Crystal record: LiPAsN (I212121)

This crystal was derived from CuPN2 (I-42d) by replacing 50% of the N by As in an ordered pattern, then replacing Cu by Li.

Method
Structure relaxed by r2SCAN in the program VASP. Also run on that structure: the hybrid HSE06 (VASP). Relaxed separately: PBEsol (VASP).

Computing times, on virtual CPUs of a shared Intel Xeon server
Method | k-points | One run
r2SCAN (VASP) | 11×11×11 | 4.8 min on 12 CPUs
PBEsol (VASP) | 11×11×11 | 3 min on 2 CPUs
HSE06 (VASP) | 10×10×10 | 82 min on 16 CPUs
One run is the wall time to compute the 8-atom cell from scratch, at fixed geometry with those k-points, plus any analysis of its bands, orbitals and charges, which differs between methods. HSE06 (VASP) takes its exact exchange from every second k-point along each axis.

A machine-learned potential finds that this structure, once disturbed, distorts and gains at least 10 meV per atom. The formation energy's elemental references include orthorhombic P.

Structure
The crystal is orthorhombic (I212121). Its primitive cell in JSON:
{"lattice_angstrom": [[2.8099, 2.4523, 4.1889], [-2.8099, -2.4523, 4.1889], [2.8097, -2.4524, -4.1889]], "species": ["As", "As", "N", "N", "P", "P", "Li", "Li"], "fractional": [[0.625, 0.1189, 0.9939], [0.125, 0.6311, 0.0061], [0.7638, 0.875, 0.3888], [0.4862, 0.375, 0.6112], [0.7245, 0.2245, 0.5], [0.5255, 0.5255, 0.0], [0.1622, 0.6622, 0.5], [0.0878, 0.0878, 0.0]]}

Properties
Property | Method and value
Band gap (eV) | r2SCAN gives 1.02, HSE06 gives 1.34, PBEsol gives 0.47
Formation energy (eV/atom) | r2SCAN gives −0.403, PBEsol gives −0.345
Volume per atom (Å³) | r2SCAN gives 14.43, PBEsol gives 14.16
Harmonic-mean electron mass (m_e) | r2SCAN gives 0.405, PBEsol gives 0.387

In r2SCAN the gap is indirect; the valence edge is mainly As p.

Stability
At 0 K, the machine-learned potential PET-OMat-S finds it unstable, with imaginary vibration at the zone centre (down to 69i cm⁻¹).